PdCo3Ge4 (Pm)

This crystal was derived from PdNi3Ge4 (Pm; itself made from NiGe by substitution) by replacing Ni by Co.

How was it computed?
We optimised the atoms and lattice with plane-wave PBE in VASP, keeping the symmetry. We then ran LAK (VASP) on the result. For comparison we relaxed it with the machine-learned potential PET-OMat-S.

Computing times, on virtual CPUs of a shared server
Method | k-points | One run
PBE (VASP) | 7×11×6 | 3.9 min on 2 CPUs
LAK (VASP) | 7×11×6 | 6.2 min on 4 CPUs
PET-OMat-S | n/a | under 1 s on 1 CPU
One run is the wall time to compute the 8-atom cell from scratch, at fixed geometry with those k-points, plus any analysis of its bands, orbitals and charges, which differs between methods.

The density of states is a broadened average over interpolated bands, and can be 20% or more from the value at the Fermi level itself. The properties listed below are for a state with no moment on Co.

What does the calculation predict?
Property | PBE | PET-OMat-S | LAK
Formation energy (eV/atom) | −0.260 | −0.261 | n/a
Volume per atom (Å³) | 14.07 | 14.10 | n/a
Bulk modulus (GPa) | n/a | 145 | n/a
Density of states at E_F (states/eV per atom) | 0.47 | n/a | 0.38

It has no band gap in PBE, and the states at the Fermi level are mainly Co d.

What is known of its stability?
At 0 K, PET-OMat-S finds no imaginary vibration in a supercell of 32 atoms.

Where are the atoms?
The crystal is monoclinic (Pm). Its primitive cell in JSON:
{"lattice_angstrom": [[5.4403, 0.0, -0.0264], [0.0, 3.349, 0.0], [-0.0277, 0.0, 6.18]], "species": ["Co", "Co", "Co", "Ge", "Ge", "Ge", "Ge", "Pd"], "fractional": [[0.4975, 0.5, 0.2944], [0.0011, 0.0, 0.8052], [0.9922, 0.5, 0.2034], [0.7002, 0.0, 0.0845], [0.2897, 0.5, 0.9397], [0.1895, 0.0, 0.4109], [0.8266, 0.5, 0.566], [0.5033, 0.0, 0.6959]]}